Crystal record: BaNiZnH6 (P-6m2)

This crystal was derived from BaMnZnF6 (P312) by replacing Mn by Ni, then replacing F by H.

r2SCAN: meta-GGA DFT (our DFT code), gave the structure
HSE06: hybrid DFT (our DFT code), relaxed for itself
PBEsol: plane-wave DFT (our DFT code), relaxed for itself
LDA: plane-wave DFT (GPAW), relaxed for itself

Computing times, on virtual CPUs of a shared AMD EPYC server
Method | k-points | One run
r2SCAN (our DFT code) | 7×7×6 | 28 s on 1 CPU
PBEsol (our DFT code) | 7×7×6 | 20 s on 1 CPU
LDA (GPAW) | 7×7×6 | not given
r2SCAN+rVV10 (VASP) | 7×7×6 | not given
TASK (VASP) | 7×7×6 | not given
HSE06 (our DFT code) | 7×7×6 | 65 s on 2 CPUs
PBEsol+DMFT (w2dynamics) | 8×8×6 | not given
One run is the wall time to compute the 9-atom cell from scratch, at fixed geometry with those k-points, plus any analysis of its bands, orbitals and charges, which differs between methods. DMFT's k-points and times are for primitive cells, which can have fewer atoms, and one run covers its bands and all the iterations of its loop.

The properties listed below are for a state with no moment on Ni. HSE06 tends to make a metal's bands too wide and its moments too large, so a GGA is often nearer to measurement. The density of states is a broadened average over interpolated bands, and can be 20% or more from the value at the Fermi level itself.

Hexagonal, P-6m2 (No. 187), with a = 4.570 Å, c = 5.099 Å
H 6n (0.5131, 0.0262, 0.289)
Ni 1f (2/3, 1/3, 1/2)
Zn 1d (1/3, 2/3, 1/2)
Ba 1a (0, 0, 0)

Property | Method and value
Formation energy (eV/atom) | r2SCAN gives −0.257, HSE06 gives −0.217, PBEsol gives −0.283, LDA gives −0.384
Volume per atom (Å³) | r2SCAN gives 10.25, HSE06 gives 10.31, PBEsol gives 9.87, LDA gives 9.61
Bulk modulus (GPa) | HSE06 gives 56, PBEsol gives 60
Density of states at E_F (states/eV per atom) | r2SCAN gives 0.10, HSE06 gives 0.08, PBEsol gives 0.10, LDA gives 0.10
Shear modulus (GPa) | PBEsol gives 38
Debye temperature from elasticity (K) | PBEsol gives 425
Highest phonon at Γ (cm⁻¹) | r2SCAN gives 1491, PBEsol gives 1486

It has no band gap in r2SCAN, and the states at the Fermi level are mainly H s, Ba d and Ni d. It has none in HSE06 either. Dynamical mean-field theory (PBEsol+DMFT in w2dynamics; U = 8.9 eV and J = 0.93 eV on Ni d) describes the paramagnet at 600 K. Such results depend on U and J. The paramagnet is a Fermi liquid. It has a mass enhancement of 1.0 and no large unscreened d moment.

At 0 K, r2SCAN finds no imaginary vibration at the zone centre.